Crystal record: OsCoSb4 (P2/m)

The starting structure is that of CoSb2 (Pnnm), with half of the Co replaced by Os in one ordered arrangement.

The geometry is from LDA (VASP, 450 eV cutoff) under symmetry constraints. Values from the machine-learned potential PET-OMat-S follow a separate relaxation.

Computing times, on virtual CPUs of a shared server
Method | k-points | One run
LDA (VASP) | 7×12×6 | 3.6 min on 1 CPU
PET-OMat-S | n/a | under 1 s on 1 CPU
One run is the wall time to compute the 6-atom cell from scratch, at fixed geometry with those k-points, plus any analysis of its bands, orbitals and charges, which differs between methods.

The density of states is a broadened average over interpolated bands, and can be 20% or more from the value at the Fermi level itself. The orbitals' densities at the program's own Fermi level add up to more than the LDA density of states. Two such values in three are over 10% too low, and some by half. The properties listed below are for a state with no moment on Co.

data_OsCoSb4
_symmetry_space_group_name_H-M 'P2/m'
_symmetry_Int_Tables_number 10
_cell_length_a 5.741
_cell_length_b 3.243
_cell_length_c 6.49
_cell_angle_alpha 90
_cell_angle_beta 90.32
_cell_angle_gamma 90
loop_
_atom_site_label
_atom_site_fract_x
_atom_site_fract_y
_atom_site_fract_z
Co1 0 0 0
Sb1 0.1804 0 0.6516
Sb2 0.3 0.5 0.1354
Os1 0.5 0.5 0.5

Property | LDA | PET-OMat-S
Formation energy (eV/atom) | −0.140 | −0.072
Volume per atom (Å³) | 20.13 | 21.30
Bulk modulus (GPa) | 133 | 110
Density of states at E_F (states/eV per atom) | 0.17 | n/a
Shear modulus (GPa) | 88 | 71
Highest phonon at Γ (cm⁻¹) | 260 | 254

It has no band gap in LDA.

At 0 K, LDA finds no imaginary vibration at the zone centre, though PET-OMat-S finds it unstable, with imaginary vibration in a supercell of 12 atoms (down to 60i cm⁻¹).